CrBiO4 (Pban)

CrBiO4 was built from MoBiO4 (Pnc2) by replacing Mo by Cr.

Structure relaxed by r2SCAN in a DFT program. Relaxed separately: PBEsol and the machine-learned potential MACE-MPA-0.

Computing times, on virtual CPUs of a shared Intel Xeon server
Method | k-points | One run
r2SCAN | 6×6×5 | 1.9 min on 4 CPUs
PBEsol | 6×6×5 | 3.4 min on 2 CPUs
r2SCAN+rVV10 | 6×6×5 | 2 min on 2 CPUs
HSE06 | 6×6×5 | 5 min on 16 CPUs
MACE-MPA-0 | n/a | under 1 s on 1 CPU
PBEsol+DMFT (w2dynamics) | 8×6×6 | not given
One run is the wall time to compute the 12-atom cell from scratch, at fixed geometry with those k-points, plus any analysis of its bands, orbitals and charges, which differs between methods. DMFT's k-points and times are for primitive cells, which can have fewer atoms, and one run covers its bands and all the iterations of its loop.

To within 0.02 Å, the relaxed crystal has the higher symmetry P4/nbm. A machine-learned potential finds that this structure, once disturbed, distorts and gains at least 6 meV per atom. In a test of crystals so near a higher symmetry, about one in twenty had stopped over 1 meV per atom short of its minimum. r2SCAN often misses the gap of magnetic compounds like this one. The density of states is a broadened average over interpolated bands, and can be 20% or more from the value at the Fermi level itself. Bulk CrBiO4 was computed with parallel spins. At its relaxed geometry under PBEsol, the lower of two antiparallel starts ends within 15 meV per magnetic atom, so the true order is left open.

{"space_group": "Pban (No. 50, origin choice 1)", "abc_angstrom": [5.655, 5.66, 4.711], "angles": [90, 90, 90], "sites": [["O", "8m", 0.3365, 0.3366, 0.2659], ["Cr", "2d", 0, 0, 0.5], ["Bi", "2b", 0, 0.5, 0]]}

At 0 K, r2SCAN finds no imaginary vibration at the zone centre, though MACE-MPA-0 finds it unstable, with imaginary vibration in a supercell of 24 atoms (down to 226i cm⁻¹).

Property | r2SCAN | PBEsol | MACE-MPA-0
Formation energy (eV/atom) | −1.650 | −1.592 | n/a
Spin moment per atom (μB) | 0.17 | 0.17 | n/a
Volume per atom (Å³) | 12.57 | 12.43 | 12.92
Bulk modulus (GPa) | n/a | 128 | 115
Density of states within 0.4 eV of E_F (states/eV per atom) | 0.16 | 0.28 | n/a
Shear modulus (GPa) | n/a | 51 | 39

It has no band gap in r2SCAN, and the states at the Fermi level are mainly Cr d and O p. Dynamical mean-field theory (PBEsol+DMFT in w2dynamics; U = 5.7 eV and J = 0.7 eV on Cr d; a static U of 8 eV on O p) describes the paramagnet at 600 K. Such results depend on U and J, and some true Mott insulators stay metals. The paramagnet is a metal whose quasiparticles are damped, so its mass enhancement is rough. It has a mass enhancement of 2.0 and unscreened d moments of up to 0.9 μB.